Relaxed structures: Pt5S3Se5Te2

Hydrostatic pressure was applied to Pt5S3Se5Te2. The atoms and the lattice relaxed at each pressure.

Pt5S3Se5Te2 (P3m1), relaxed in optB86b-vdW (VASP):
{"group": "P3m1", "cell": {"a": 3.768, "c": 25.451}, "sites": [["Pt", "1b", "1/3", "2/3", 0.0119], ["Pt", "1b", "1/3", "2/3", 0.1972], ["Pt", "1b", "1/3", "2/3", 0.3822], ["Pt", "1b", "1/3", "2/3", 0.5776], ["Pt", "1b", "1/3", "2/3", 0.8261], ["S", "1a", 0, 0, 0.152], ["S", "1a", 0, 0, 0.3367], ["S", "1a", 0, 0, 0.9666], ["Se", "1a", 0, 0, 0.5249], ["Se", "1c", "2/3", "1/3", 0.0621], ["Se", "1c", "2/3", "1/3", 0.2475], ["Se", "1c", "2/3", "1/3", 0.4326], ["Se", "1c", "2/3", "1/3", 0.8786], ["Te", "1a", 0, 0, 0.767], ["Te", "1c", "2/3", "1/3", 0.6369]]}

Pt5S3Se5Te2 (P3m1), relaxed in BEEF-vdW (VASP):
{"group": "P3m1", "cell": {"a": 3.777, "c": 28.423}, "sites": [["Pt", "1b", "1/3", "2/3", 0.0111], ["Pt", "1b", "1/3", "2/3", 0.1965], ["Pt", "1b", "1/3", "2/3", 0.382], ["Pt", "1b", "1/3", "2/3", 0.5807], ["Pt", "1b", "1/3", "2/3", 0.8254], ["S", "1a", 0, 0, 0.1552], ["S", "1a", 0, 0, 0.3407], ["S", "1a", 0, 0, 0.9698], ["Se", "1a", 0, 0, 0.5325], ["Se", "1c", "2/3", "1/3", 0.0567], ["Se", "1c", "2/3", "1/3", 0.2421], ["Se", "1c", "2/3", "1/3", 0.4277], ["Se", "1c", "2/3", "1/3", 0.8735], ["Te", "1a", 0, 0, 0.772], ["Te", "1c", "2/3", "1/3", 0.6341]]}

Pt5S3Se5Te2 (P3m1), relaxed in r2SCAN+rVV10 (our DFT code):
{"group": "P3m1", "cell": {"a": 3.732, "c": 26.45}, "sites": [["Pt", "1b", "1/3", "2/3", 0.0119], ["Pt", "1b", "1/3", "2/3", 0.1963], ["Pt", "1b", "1/3", "2/3", 0.3809], ["Pt", "1b", "1/3", "2/3", 0.579], ["Pt", "1b", "1/3", "2/3", 0.8276], ["S", "1a", 0, 0, 0.1525], ["S", "1a", 0, 0, 0.3371], ["S", "1a", 0, 0, 0.9681], ["Se", "1a", 0, 0, 0.5282], ["Se", "1c", "2/3", "1/3", 0.0601], ["Se", "1c", "2/3", "1/3", 0.2445], ["Se", "1c", "2/3", "1/3", 0.4293], ["Se", "1c", "2/3", "1/3", 0.878], ["Te", "1a", 0, 0, 0.7709], ["Te", "1c", "2/3", "1/3", 0.6356]]}

Pt5S3Se5Te2 (P3m1), relaxed in HSE06+D3(BJ) (our DFT code) (doubtful: it relaxed to a cell whose proportions differ from the given one's by over 8%):
{"group": "P3m1", "cell": {"a": 3.717, "c": 23.976}, "sites": [["Pt", "1b", "1/3", "2/3", 0.008], ["Pt", "1b", "1/3", "2/3", 0.197], ["Pt", "1b", "1/3", "2/3", 0.3862], ["Pt", "1b", "1/3", "2/3", 0.585], ["Pt", "1b", "1/3", "2/3", 0.8187], ["S", "1a", 0, 0, 0.1501], ["S", "1a", 0, 0, 0.3391], ["S", "1a", 0, 0, 0.9611], ["Se", "1a", 0, 0, 0.5303], ["Se", "1c", "2/3", "1/3", 0.0599], ["Se", "1c", "2/3", "1/3", 0.249], ["Se", "1c", "2/3", "1/3", 0.4383], ["Se", "1c", "2/3", "1/3", 0.8732], ["Te", "1a", 0, 0, 0.7583], ["Te", "1c", "2/3", "1/3", 0.6457]]}

Pt5S3Se5Te2 (P3m1), relaxed in optB88-vdW (CP2K):
{"group": "P3m1", "cell": {"a": 3.794, "c": 26.737}, "sites": [["Pt", "1b", "1/3", "2/3", 0.0113], ["Pt", "1b", "1/3", "2/3", 0.1964], ["Pt", "1b", "1/3", "2/3", 0.3816], ["Pt", "1b", "1/3", "2/3", 0.58], ["Pt", "1b", "1/3", "2/3", 0.826], ["S", "1a", 0, 0, 0.1525], ["S", "1a", 0, 0, 0.3376], ["S", "1a", 0, 0, 0.9674], ["Se", "1a", 0, 0, 0.5291], ["Se", "1c", "2/3", "1/3", 0.0601], ["Se", "1c", "2/3", "1/3", 0.2452], ["Se", "1c", "2/3", "1/3", 0.4305], ["Se", "1c", "2/3", "1/3", 0.8766], ["Te", "1a", 0, 0, 0.7679], ["Te", "1c", "2/3", "1/3", 0.638]]}

Pt5S3Se5Te2 (P3m1), at 2 GPa, relaxed in r2SCAN+D3(BJ) (our DFT code):
{"group": "P3m1", "cell": {"a": 3.727, "c": 24.996}, "sites": [["Pt", "1b", "1/3", "2/3", 0.0106], ["Pt", "1b", "1/3", "2/3", 0.1971], ["Pt", "1b", "1/3", "2/3", 0.3833], ["Pt", "1b", "1/3", "2/3", 0.5806], ["Pt", "1b", "1/3", "2/3", 0.8238], ["S", "1a", 0, 0, 0.1512], ["S", "1a", 0, 0, 0.3372], ["S", "1a", 0, 0, 0.9648], ["Se", "1a", 0, 0, 0.5273], ["Se", "1c", "2/3", "1/3", 0.0612], ["Se", "1c", "2/3", "1/3", 0.2477], ["Se", "1c", "2/3", "1/3", 0.4341], ["Se", "1c", "2/3", "1/3", 0.8768], ["Te", "1a", 0, 0, 0.7644], ["Te", "1c", "2/3", "1/3", 0.6401]]}

Pt5S3Se5Te2 (P3m1), at 2 GPa, relaxed in rVV10 (our DFT code):
{"group": "P3m1", "cell": {"a": 3.812, "c": 25.055}, "sites": [["Pt", "1b", "1/3", "2/3", 0.0091], ["Pt", "1b", "1/3", "2/3", 0.1972], ["Pt", "1b", "1/3", "2/3", 0.3852], ["Pt", "1b", "1/3", "2/3", 0.5839], ["Pt", "1b", "1/3", "2/3", 0.8198], ["S", "1a", 0, 0, 0.1506], ["S", "1a", 0, 0, 0.3385], ["S", "1a", 0, 0, 0.9625], ["Se", "1a", 0, 0, 0.5295], ["Se", "1c", "2/3", "1/3", 0.0605], ["Se", "1c", "2/3", "1/3", 0.2487], ["Se", "1c", "2/3", "1/3", 0.4369], ["Se", "1c", "2/3", "1/3", 0.8739], ["Te", "1a", 0, 0, 0.7598], ["Te", "1c", "2/3", "1/3", 0.6441]]}

Pt5S3Se5Te2 (P3m1), at 2 GPa, relaxed in BEEF-vdW (VASP):
{"group": "P3m1", "cell": {"a": 3.776, "c": 25.984}, "sites": [["Pt", "1b", "1/3", "2/3", 0.0101], ["Pt", "1b", "1/3", "2/3", 0.1971], ["Pt", "1b", "1/3", "2/3", 0.3838], ["Pt", "1b", "1/3", "2/3", 0.5814], ["Pt", "1b", "1/3", "2/3", 0.8229], ["S", "1a", 0, 0, 0.1524], ["S", "1a", 0, 0, 0.3389], ["S", "1a", 0, 0, 0.9654], ["Se", "1a", 0, 0, 0.5292], ["Se", "1c", "2/3", "1/3", 0.0596], ["Se", "1c", "2/3", "1/3", 0.2466], ["Se", "1c", "2/3", "1/3", 0.4335], ["Se", "1c", "2/3", "1/3", 0.8748], ["Te", "1a", 0, 0, 0.7648], ["Te", "1c", "2/3", "1/3", 0.6395]]}

Pt5S3Se5Te2 (P3m1), at 2 GPa, relaxed in HSE06+D3(BJ) (our DFT code):
{"group": "P3m1", "cell": {"a": 3.711, "c": 23.337}, "sites": [["Pt", "1b", "1/3", "2/3", 0.0076], ["Pt", "1b", "1/3", "2/3", 0.1971], ["Pt", "1b", "1/3", "2/3", 0.3865], ["Pt", "1b", "1/3", "2/3", 0.5865], ["Pt", "1b", "1/3", "2/3", 0.8172], ["S", "1a", 0, 0, 0.1491], ["S", "1a", 0, 0, 0.3384], ["S", "1a", 0, 0, 0.9596], ["Se", "1a", 0, 0, 0.5305], ["Se", "1c", "2/3", "1/3", 0.0606], ["Se", "1c", "2/3", "1/3", 0.2502], ["Se", "1c", "2/3", "1/3", 0.4397], ["Se", "1c", "2/3", "1/3", 0.8731], ["Te", "1a", 0, 0, 0.7558], ["Te", "1c", "2/3", "1/3", 0.6482]]}

Pt5S3Se5Te2 (P3m1), at 2 GPa, relaxed in optB88-vdW (CP2K):
{"group": "P3m1", "cell": {"a": 3.787, "c": 25.524}, "sites": [["Pt", "1b", "1/3", "2/3", 0.0104], ["Pt", "1b", "1/3", "2/3", 0.1969], ["Pt", "1b", "1/3", "2/3", 0.3833], ["Pt", "1b", "1/3", "2/3", 0.581], ["Pt", "1b", "1/3", "2/3", 0.8233], ["S", "1a", 0, 0, 0.1512], ["S", "1a", 0, 0, 0.3374], ["S", "1a", 0, 0, 0.9647], ["Se", "1a", 0, 0, 0.528], ["Se", "1c", "2/3", "1/3", 0.0612], ["Se", "1c", "2/3", "1/3", 0.2478], ["Se", "1c", "2/3", "1/3", 0.4343], ["Se", "1c", "2/3", "1/3", 0.8761], ["Te", "1a", 0, 0, 0.7629], ["Te", "1c", "2/3", "1/3", 0.6415]]}

Pt5S3Se5Te2 (P3m1), at 4 GPa, relaxed in r2SCAN+D3(BJ) (our DFT code):
{"group": "P3m1", "cell": {"a": 3.728, "c": 24.008}, "sites": [["Pt", "1b", "1/3", "2/3", 0.0086], ["Pt", "1b", "1/3", "2/3", 0.1971], ["Pt", "1b", "1/3", "2/3", 0.3856], ["Pt", "1b", "1/3", "2/3", 0.5849], ["Pt", "1b", "1/3", "2/3", 0.8188], ["S", "1a", 0, 0, 0.1498], ["S", "1a", 0, 0, 0.3381], ["S", "1a", 0, 0, 0.9613], ["Se", "1a", 0, 0, 0.5296], ["Se", "1c", "2/3", "1/3", 0.0609], ["Se", "1c", "2/3", "1/3", 0.2494], ["Se", "1c", "2/3", "1/3", 0.438], ["Se", "1c", "2/3", "1/3", 0.8739], ["Te", "1a", 0, 0, 0.7581], ["Te", "1c", "2/3", "1/3", 0.6459]]}

Pt5S3Se5Te2 (P3m1), at 4 GPa, relaxed in rVV10 (our DFT code):
{"group": "P3m1", "cell": {"a": 3.802, "c": 24.439}, "sites": [["Pt", "1b", "1/3", "2/3", 0.0086], ["Pt", "1b", "1/3", "2/3", 0.1971], ["Pt", "1b", "1/3", "2/3", 0.3856], ["Pt", "1b", "1/3", "2/3", 0.5852], ["Pt", "1b", "1/3", "2/3", 0.8184], ["S", "1a", 0, 0, 0.1497], ["S", "1a", 0, 0, 0.338], ["S", "1a", 0, 0, 0.9611], ["Se", "1a", 0, 0, 0.5295], ["Se", "1c", "2/3", "1/3", 0.0611], ["Se", "1c", "2/3", "1/3", 0.2497], ["Se", "1c", "2/3", "1/3", 0.4384], ["Se", "1c", "2/3", "1/3", 0.8738], ["Te", "1a", 0, 0, 0.7574], ["Te", "1c", "2/3", "1/3", 0.6465]]}

Pt5S3Se5Te2 (P3m1), at 4 GPa, relaxed in BEEF-vdW (VASP):
{"group": "P3m1", "cell": {"a": 3.775, "c": 24.85}, "sites": [["Pt", "1b", "1/3", "2/3", 0.0088], ["Pt", "1b", "1/3", "2/3", 0.1972], ["Pt", "1b", "1/3", "2/3", 0.3854], ["Pt", "1b", "1/3", "2/3", 0.5843], ["Pt", "1b", "1/3", "2/3", 0.8193], ["S", "1a", 0, 0, 0.1509], ["S", "1a", 0, 0, 0.3389], ["S", "1a", 0, 0, 0.9625], ["Se", "1a", 0, 0, 0.5299], ["Se", "1c", "2/3", "1/3", 0.0602], ["Se", "1c", "2/3", "1/3", 0.2486], ["Se", "1c", "2/3", "1/3", 0.437], ["Se", "1c", "2/3", "1/3", 0.8733], ["Te", "1a", 0, 0, 0.7593], ["Te", "1c", "2/3", "1/3", 0.6445]]}

Pt5S3Se5Te2 (P3m1), at 4 GPa, relaxed in HSE06+D3(BJ) (our DFT code):
{"group": "P3m1", "cell": {"a": 3.703, "c": 22.952}, "sites": [["Pt", "1b", "1/3", "2/3", 0.0076], ["Pt", "1b", "1/3", "2/3", 0.197], ["Pt", "1b", "1/3", "2/3", 0.3864], ["Pt", "1b", "1/3", "2/3", 0.5865], ["Pt", "1b", "1/3", "2/3", 0.8172], ["S", "1a", 0, 0, 0.1485], ["S", "1a", 0, 0, 0.3377], ["S", "1a", 0, 0, 0.9592], ["Se", "1a", 0, 0, 0.5297], ["Se", "1c", "2/3", "1/3", 0.0614], ["Se", "1c", "2/3", "1/3", 0.2508], ["Se", "1c", "2/3", "1/3", 0.4402], ["Se", "1c", "2/3", "1/3", 0.8738], ["Te", "1a", 0, 0, 0.755], ["Te", "1c", "2/3", "1/3", 0.649]]}

Pt5S3Se5Te2 (P3m1), at 4 GPa, relaxed in optB88-vdW (CP2K):
{"group": "P3m1", "cell": {"a": 3.78, "c": 24.725}, "sites": [["Pt", "1b", "1/3", "2/3", 0.0095], ["Pt", "1b", "1/3", "2/3", 0.1969], ["Pt", "1b", "1/3", "2/3", 0.3843], ["Pt", "1b", "1/3", "2/3", 0.5829], ["Pt", "1b", "1/3", "2/3", 0.821], ["S", "1a", 0, 0, 0.1501], ["S", "1a", 0, 0, 0.3373], ["S", "1a", 0, 0, 0.9627], ["Se", "1a", 0, 0, 0.5282], ["Se", "1c", "2/3", "1/3", 0.0617], ["Se", "1c", "2/3", "1/3", 0.2492], ["Se", "1c", "2/3", "1/3", 0.4367], ["Se", "1c", "2/3", "1/3", 0.8754], ["Te", "1a", 0, 0, 0.7593], ["Te", "1c", "2/3", "1/3", 0.6447]]}

Pt5S3Se5Te2 (P3m1), at 6 GPa, relaxed in r2SCAN+D3(BJ) (our DFT code):
{"group": "P3m1", "cell": {"a": 3.722, "c": 23.493}, "sites": [["Pt", "1b", "1/3", "2/3", 0.0081], ["Pt", "1b", "1/3", "2/3", 0.1971], ["Pt", "1b", "1/3", "2/3", 0.386], ["Pt", "1b", "1/3", "2/3", 0.5861], ["Pt", "1b", "1/3", "2/3", 0.8175], ["S", "1a", 0, 0, 0.149], ["S", "1a", 0, 0, 0.3377], ["S", "1a", 0, 0, 0.96], ["Se", "1a", 0, 0, 0.5297], ["Se", "1c", "2/3", "1/3", 0.0613], ["Se", "1c", "2/3", "1/3", 0.2503], ["Se", "1c", "2/3", "1/3", 0.4394], ["Se", "1c", "2/3", "1/3", 0.8737], ["Te", "1a", 0, 0, 0.7558], ["Te", "1c", "2/3", "1/3", 0.6481]]}

Pt5S3Se5Te2 (P3m1), at 6 GPa, relaxed in rVV10 (our DFT code):
{"group": "P3m1", "cell": {"a": 3.79, "c": 24.017}, "sites": [["Pt", "1b", "1/3", "2/3", 0.0084], ["Pt", "1b", "1/3", "2/3", 0.1971], ["Pt", "1b", "1/3", "2/3", 0.3857], ["Pt", "1b", "1/3", "2/3", 0.5857], ["Pt", "1b", "1/3", "2/3", 0.818], ["S", "1a", 0, 0, 0.149], ["S", "1a", 0, 0, 0.3374], ["S", "1a", 0, 0, 0.9603], ["Se", "1a", 0, 0, 0.5291], ["Se", "1c", "2/3", "1/3", 0.0617], ["Se", "1c", "2/3", "1/3", 0.2504], ["Se", "1c", "2/3", "1/3", 0.4392], ["Se", "1c", "2/3", "1/3", 0.8742], ["Te", "1a", 0, 0, 0.7561], ["Te", "1c", "2/3", "1/3", 0.6477]]}

Pt5S3Se5Te2 (P3m1), at 6 GPa, relaxed in BEEF-vdW (VASP):
{"group": "P3m1", "cell": {"a": 3.768, "c": 24.17}, "sites": [["Pt", "1b", "1/3", "2/3", 0.0082], ["Pt", "1b", "1/3", "2/3", 0.1971], ["Pt", "1b", "1/3", "2/3", 0.3859], ["Pt", "1b", "1/3", "2/3", 0.5859], ["Pt", "1b", "1/3", "2/3", 0.8177], ["S", "1a", 0, 0, 0.1498], ["S", "1a", 0, 0, 0.3384], ["S", "1a", 0, 0, 0.9609], ["Se", "1a", 0, 0, 0.5301], ["Se", "1c", "2/3", "1/3", 0.0607], ["Se", "1c", "2/3", "1/3", 0.2497], ["Se", "1c", "2/3", "1/3", 0.4387], ["Se", "1c", "2/3", "1/3", 0.8731], ["Te", "1a", 0, 0, 0.7566], ["Te", "1c", "2/3", "1/3", 0.6472]]}

Pt5S3Se5Te2 (P3m1), at 6 GPa, relaxed in HSE06+D3(BJ) (our DFT code):
{"group": "P3m1", "cell": {"a": 3.694, "c": 22.642}, "sites": [["Pt", "1b", "1/3", "2/3", 0.0077], ["Pt", "1b", "1/3", "2/3", 0.197], ["Pt", "1b", "1/3", "2/3", 0.3863], ["Pt", "1b", "1/3", "2/3", 0.5865], ["Pt", "1b", "1/3", "2/3", 0.8171], ["S", "1a", 0, 0, 0.148], ["S", "1a", 0, 0, 0.3371], ["S", "1a", 0, 0, 0.9588], ["Se", "1a", 0, 0, 0.5292], ["Se", "1c", "2/3", "1/3", 0.062], ["Se", "1c", "2/3", "1/3", 0.2514], ["Se", "1c", "2/3", "1/3", 0.4407], ["Se", "1c", "2/3", "1/3", 0.8744], ["Te", "1a", 0, 0, 0.7543], ["Te", "1c", "2/3", "1/3", 0.6496]]}

Pt5S3Se5Te2 (P3m1), at 6 GPa, relaxed in optB88-vdW (CP2K):
{"group": "P3m1", "cell": {"a": 3.771, "c": 24.19}, "sites": [["Pt", "1b", "1/3", "2/3", 0.0091], ["Pt", "1b", "1/3", "2/3", 0.1969], ["Pt", "1b", "1/3", "2/3", 0.3847], ["Pt", "1b", "1/3", "2/3", 0.5838], ["Pt", "1b", "1/3", "2/3", 0.82], ["S", "1a", 0, 0, 0.1493], ["S", "1a", 0, 0, 0.3369], ["S", "1a", 0, 0, 0.9615], ["Se", "1a", 0, 0, 0.5281], ["Se", "1c", "2/3", "1/3", 0.0622], ["Se", "1c", "2/3", "1/3", 0.2501], ["Se", "1c", "2/3", "1/3", 0.438], ["Se", "1c", "2/3", "1/3", 0.8754], ["Te", "1a", 0, 0, 0.7573], ["Te", "1c", "2/3", "1/3", 0.6467]]}

Pt5S3Se5Te2 (P3m1), at 8 GPa, relaxed in r2SCAN+D3(BJ) (our DFT code):
{"group": "P3m1", "cell": {"a": 3.712, "c": 23.141}, "sites": [["Pt", "1b", "1/3", "2/3", 0.0081], ["Pt", "1b", "1/3", "2/3", 0.1971], ["Pt", "1b", "1/3", "2/3", 0.386], ["Pt", "1b", "1/3", "2/3", 0.5864], ["Pt", "1b", "1/3", "2/3", 0.8173], ["S", "1a", 0, 0, 0.1484], ["S", "1a", 0, 0, 0.3372], ["S", "1a", 0, 0, 0.9594], ["Se", "1a", 0, 0, 0.5292], ["Se", "1c", "2/3", "1/3", 0.0619], ["Se", "1c", "2/3", "1/3", 0.2509], ["Se", "1c", "2/3", "1/3", 0.44], ["Se", "1c", "2/3", "1/3", 0.8742], ["Te", "1a", 0, 0, 0.7549], ["Te", "1c", "2/3", "1/3", 0.649]]}

Pt5S3Se5Te2 (P3m1), at 8 GPa, relaxed in rVV10 (our DFT code):
{"group": "P3m1", "cell": {"a": 3.778, "c": 23.676}, "sites": [["Pt", "1b", "1/3", "2/3", 0.0084], ["Pt", "1b", "1/3", "2/3", 0.197], ["Pt", "1b", "1/3", "2/3", 0.3856], ["Pt", "1b", "1/3", "2/3", 0.5859], ["Pt", "1b", "1/3", "2/3", 0.8179], ["S", "1a", 0, 0, 0.1485], ["S", "1a", 0, 0, 0.3369], ["S", "1a", 0, 0, 0.9598], ["Se", "1a", 0, 0, 0.5287], ["Se", "1c", "2/3", "1/3", 0.0623], ["Se", "1c", "2/3", "1/3", 0.2509], ["Se", "1c", "2/3", "1/3", 0.4397], ["Se", "1c", "2/3", "1/3", 0.8747], ["Te", "1a", 0, 0, 0.7553], ["Te", "1c", "2/3", "1/3", 0.6486]]}

Pt5S3Se5Te2 (P3m1), at 8 GPa, relaxed in optB86b-vdW (VASP):
{"group": "P3m1", "cell": {"a": 3.739, "c": 23.039}, "sites": [["Pt", "1b", "1/3", "2/3", 0.0085], ["Pt", "1b", "1/3", "2/3", 0.1968], ["Pt", "1b", "1/3", "2/3", 0.3852], ["Pt", "1b", "1/3", "2/3", 0.5857], ["Pt", "1b", "1/3", "2/3", 0.8181], ["S", "1a", 0, 0, 0.148], ["S", "1a", 0, 0, 0.3362], ["S", "1a", 0, 0, 0.9596], ["Se", "1a", 0, 0, 0.5279], ["Se", "1c", "2/3", "1/3", 0.063], ["Se", "1c", "2/3", "1/3", 0.2514], ["Se", "1c", "2/3", "1/3", 0.4399], ["Se", "1c", "2/3", "1/3", 0.8756], ["Te", "1a", 0, 0, 0.7548], ["Te", "1c", "2/3", "1/3", 0.6492]]}

Pt5S3Se5Te2 (P3m1), at 8 GPa, relaxed in BEEF-vdW (VASP):
{"group": "P3m1", "cell": {"a": 3.757, "c": 23.723}, "sites": [["Pt", "1b", "1/3", "2/3", 0.0081], ["Pt", "1b", "1/3", "2/3", 0.197], ["Pt", "1b", "1/3", "2/3", 0.3859], ["Pt", "1b", "1/3", "2/3", 0.5863], ["Pt", "1b", "1/3", "2/3", 0.8173], ["S", "1a", 0, 0, 0.1491], ["S", "1a", 0, 0, 0.3378], ["S", "1a", 0, 0, 0.9601], ["Se", "1a", 0, 0, 0.5296], ["Se", "1c", "2/3", "1/3", 0.0614], ["Se", "1c", "2/3", "1/3", 0.2504], ["Se", "1c", "2/3", "1/3", 0.4396], ["Se", "1c", "2/3", "1/3", 0.8736], ["Te", "1a", 0, 0, 0.7553], ["Te", "1c", "2/3", "1/3", 0.6485]]}

Pt5S3Se5Te2 (P3m1), at 8 GPa, relaxed in r2SCAN+rVV10 (our DFT code):
{"group": "P3m1", "cell": {"a": 3.716, "c": 23.209}, "sites": [["Pt", "1b", "1/3", "2/3", 0.0082], ["Pt", "1b", "1/3", "2/3", 0.1971], ["Pt", "1b", "1/3", "2/3", 0.386], ["Pt", "1b", "1/3", "2/3", 0.5863], ["Pt", "1b", "1/3", "2/3", 0.8174], ["S", "1a", 0, 0, 0.1485], ["S", "1a", 0, 0, 0.3372], ["S", "1a", 0, 0, 0.9596], ["Se", "1a", 0, 0, 0.5292], ["Se", "1c", "2/3", "1/3", 0.0619], ["Se", "1c", "2/3", "1/3", 0.2509], ["Se", "1c", "2/3", "1/3", 0.4399], ["Se", "1c", "2/3", "1/3", 0.8742], ["Te", "1a", 0, 0, 0.7551], ["Te", "1c", "2/3", "1/3", 0.6488]]}

Pt5S3Se5Te2 (P3m1), at 8 GPa, relaxed in HSE06+D3(BJ) (our DFT code):
{"group": "P3m1", "cell": {"a": 3.686, "c": 22.369}, "sites": [["Pt", "1b", "1/3", "2/3", 0.0078], ["Pt", "1b", "1/3", "2/3", 0.1969], ["Pt", "1b", "1/3", "2/3", 0.3861], ["Pt", "1b", "1/3", "2/3", 0.5864], ["Pt", "1b", "1/3", "2/3", 0.8172], ["S", "1a", 0, 0, 0.1476], ["S", "1a", 0, 0, 0.3366], ["S", "1a", 0, 0, 0.9585], ["Se", "1a", 0, 0, 0.5286], ["Se", "1c", "2/3", "1/3", 0.0626], ["Se", "1c", "2/3", "1/3", 0.2518], ["Se", "1c", "2/3", "1/3", 0.4409], ["Se", "1c", "2/3", "1/3", 0.875], ["Te", "1a", 0, 0, 0.7539], ["Te", "1c", "2/3", "1/3", 0.6501]]}

Pt5S3Se5Te2 (P3m1), at 8 GPa, relaxed in optB88-vdW (CP2K):
{"group": "P3m1", "cell": {"a": 3.761, "c": 23.796}, "sites": [["Pt", "1b", "1/3", "2/3", 0.0089], ["Pt", "1b", "1/3", "2/3", 0.1969], ["Pt", "1b", "1/3", "2/3", 0.3848], ["Pt", "1b", "1/3", "2/3", 0.5842], ["Pt", "1b", "1/3", "2/3", 0.8195], ["S", "1a", 0, 0, 0.1487], ["S", "1a", 0, 0, 0.3365], ["S", "1a", 0, 0, 0.9608], ["Se", "1a", 0, 0, 0.5277], ["Se", "1c", "2/3", "1/3", 0.0628], ["Se", "1c", "2/3", "1/3", 0.2508], ["Se", "1c", "2/3", "1/3", 0.4388], ["Se", "1c", "2/3", "1/3", 0.8757], ["Te", "1a", 0, 0, 0.756], ["Te", "1c", "2/3", "1/3", 0.6479]]}
